Trigonal Y6Cd2AlGaS14 from first principles

This crystal was modelled from Y3CdAlS7 (P63; itself made from Gd3MnAlS7 by substitution) by replacing 50% of the Al by Ga in an ordered pattern.

The geometry is from PBEsol (VASP, 450 eV cutoff) under symmetry constraints. Single-point runs followed with the hybrid HSE06 (VASP). Values from the machine-learned potential PET-MAD-S 1.6 follow a separate relaxation.

Computing times, on virtual CPUs of a shared server
Method | k-points | One run
PBEsol (VASP) | 3×3×4 | 3.7 min on 4 CPUs
mBJ (VASP) | 3×3×4 | 7 min on 8 CPUs
HSE06 (VASP) | 2×2×2 | 13 min on 12 CPUs
PET-MAD-S 1.6 | n/a | under 1 s on 1 CPU
One run is the wall time to compute the 24-atom cell from scratch, at fixed geometry with those k-points, plus any analysis of its bands, orbitals and charges, which differs between methods.

The HSE06 k-mesh misses a band edge, which was reached by a step of 0.29 eV along the PBEsol bands. The formation energy's elemental references include the S8 molecule. In PBEsol, the conduction edge lies off the points of symmetry and was only roughly located, which at times puts the electron mass 10% or more off.

Trigonal, P3 (No. 143), with a = 9.579 Å, c = 6.175 Å
Ga 1b (1/3, 2/3, 0.159)
Al 1c (2/3, 1/3, 0.658)
S 3d (0.1141, 0.2617, 0.314), 3d (0.2616, 0.1477, 0.814), 3d (0.0883, 0.5686, 0.998), 3d (0.5212, 0.0902, 0.499), 1b (1/3, 2/3, 0.525), 1c (2/3, 1/3, 0.023)
Y 3d (0.1552, 0.3807, 0.734), 3d (0.3811, 0.2254, 0.234)
Cd 1a (0, 0, 0.545), 1a (0, 0, 0.045)

Y has 7 S at 2.72 to 3.00 Å; Al has 4 S at 2.25 Å; Cd has 6 S at 2.60 to 2.74 Å.

At 0 K, PET-MAD-S 1.6 finds no imaginary vibration in a supercell of 48 atoms.

Band gap (eV): PBEsol gives 2.10, HSE06 gives 3.18
Formation energy (eV/atom): PBEsol gives −1.600, PET-MAD-S 1.6 gives −1.850
Volume per atom (Å³): PBEsol gives 20.45, PET-MAD-S 1.6 gives 21.34
Bulk modulus (GPa): PET-MAD-S 1.6 gives 57
Harmonic-mean electron mass (m_e): PBEsol gives 0.567

In PBEsol the gap is nearly direct; the valence edge is mainly S p.